Relaxed structures: GaAlN2

In GaAlN2, every Ga atom was replaced by B, Y or In. Each began in the structure of GaAlN2, and the atoms and the lattice relaxed within its symmetry.

GaAlN2 (C2), unstable to distortion according to a learned potential, relaxed in PBEsol (VASP):
{"group": "C2", "cell": {"a": 9.532, "b": 5.704, "c": 5.576, "beta": 123.57}, "sites": [["Al", "2b", 0, 0.5844, 0.5], ["Al", "4c", 0.1714, 0.9152, 0.3334], ["Ga", "2a", 0, 0.4211, 0], ["Ga", "4c", 0.1605, 0.0823, 0.8371], ["N", "2a", 0, 0.0814, 0], ["N", "2b", 0, 0.9149, 0.5], ["N", "4c", 0.1592, 0.5853, 0.3442], ["N", "4c", 0.1728, 0.4163, 0.8244]]}

BAlN2 (C2), relaxed in PBEsol (VASP):
{"group": "C2", "cell": {"a": 8.359, "b": 4.866, "c": 5.932, "beta": 117.77}, "sites": [["Al", "2b", 0, 0.4127, 0.5], ["Al", "4c", 0.188, 0.096, 0.0757], ["B", "2a", 0, 0.5775, 0], ["B", "4c", 0.1578, 0.919, 0.4852], ["N", "2a", 0, 0.8682, 0], ["N", "2b", 0, 0.0246, 0.5], ["N", "4c", 0.111, 0.4251, 0.9087], ["N", "4c", 0.2121, 0.6184, 0.5465]]}

InAlN2 (C2), unstable to distortion according to a learned potential, relaxed in PBEsol (VASP):
{"group": "C2", "cell": {"a": 9.867, "b": 6.069, "c": 5.831, "beta": 122.37}, "sites": [["Al", "2b", 0, 0.5885, 0.5], ["Al", "4c", 0.1727, 0.915, 0.3343], ["In", "2a", 0, 0.4201, 0], ["In", "4c", 0.1643, 0.0809, 0.8287], ["N", "2a", 0, 0.0532, 0], ["N", "2b", 0, 0.8907, 0.5], ["N", "4c", 0.1595, 0.4301, 0.7992], ["N", "4c", 0.1766, 0.5979, 0.3647]]}

InAlN2 (C2), held on the lattice of GaAlN2, relaxed in PBEsol (VASP):
{"group": "C2", "cell": {"a": 9.532, "b": 5.704, "c": 5.576, "beta": 123.57}, "sites": [["Al", "2b", 0, 0.5876, 0.5], ["Al", "4c", 0.1709, 0.9159, 0.3346], ["In", "2a", 0, 0.4177, 0], ["In", "4c", 0.1668, 0.0815, 0.8305], ["N", "2a", 0, 0.0524, 0], ["N", "2b", 0, 0.892, 0.5], ["N", "4c", 0.1607, 0.4298, 0.7975], ["N", "4c", 0.1744, 0.598, 0.3658]]}
